Relaxed structures: HfTi3Si4

Biaxial strain was applied to HfTi3Si4 in the (001) plane. Positive strain is tensile. Indices refer to the conventional cell of the ordered crystal (Pmmm). The atoms and the rest of the lattice relaxed, so that the only stress is the imposed one.

HfTi3Si4 (Pmmm), -1% biaxial strain in the (001) plane, relaxed in PBE (VASP):
{"group": "Pmmm", "cell": {"a": 3.672, "b": 4.285, "c": 7.72}, "sites": [["Hf", "1e", 0, 0.5, 0], ["Si", "2q", 0, 0, 0.2552], ["Si", "2t", 0.5, 0.5, 0.2589], ["Ti", "1b", 0.5, 0, 0], ["Ti", "1d", 0.5, 0, 0.5], ["Ti", "1g", 0, 0.5, 0.5]]}

HfTi3Si4 (Pmmm), -0.5% biaxial strain in the (001) plane, relaxed in PBE (VASP):
{"group": "Pmmm", "cell": {"a": 3.691, "b": 4.307, "c": 7.685}, "sites": [["Hf", "1e", 0, 0.5, 0], ["Si", "2q", 0, 0, 0.2552], ["Si", "2t", 0.5, 0.5, 0.259], ["Ti", "1b", 0.5, 0, 0], ["Ti", "1d", 0.5, 0, 0.5], ["Ti", "1g", 0, 0.5, 0.5]]}

HfTi3Si4 (Pmmm), +0.5% biaxial strain in the (001) plane, relaxed in PBE (VASP):
{"group": "Pmmm", "cell": {"a": 3.728, "b": 4.35, "c": 7.619}, "sites": [["Hf", "1e", 0, 0.5, 0], ["Si", "2q", 0, 0, 0.2551], ["Si", "2t", 0.5, 0.5, 0.2592], ["Ti", "1b", 0.5, 0, 0], ["Ti", "1d", 0.5, 0, 0.5], ["Ti", "1g", 0, 0.5, 0.5]]}

HfTi3Si4 (Pmmm), +1% biaxial strain in the (001) plane, relaxed in PBE (VASP):
{"group": "Pmmm", "cell": {"a": 3.747, "b": 4.372, "c": 7.585}, "sites": [["Hf", "1e", 0, 0.5, 0], ["Si", "2q", 0, 0, 0.2551], ["Si", "2t", 0.5, 0.5, 0.2593], ["Ti", "1b", 0.5, 0, 0], ["Ti", "1d", 0.5, 0, 0.5], ["Ti", "1g", 0, 0.5, 0.5]]}

HfTi3Si4 (Pmmm), +1% biaxial strain in the (001) plane, other dimensions held, relaxed in PBE (VASP):
{"group": "Pmmm", "cell": {"a": 3.747, "b": 4.372, "c": 7.652}, "sites": [["Hf", "1e", 0, 0.5, 0], ["Si", "2q", 0, 0, 0.2551], ["Si", "2t", 0.5, 0.5, 0.2591], ["Ti", "1b", 0.5, 0, 0], ["Ti", "1d", 0.5, 0, 0.5], ["Ti", "1g", 0, 0.5, 0.5]]}
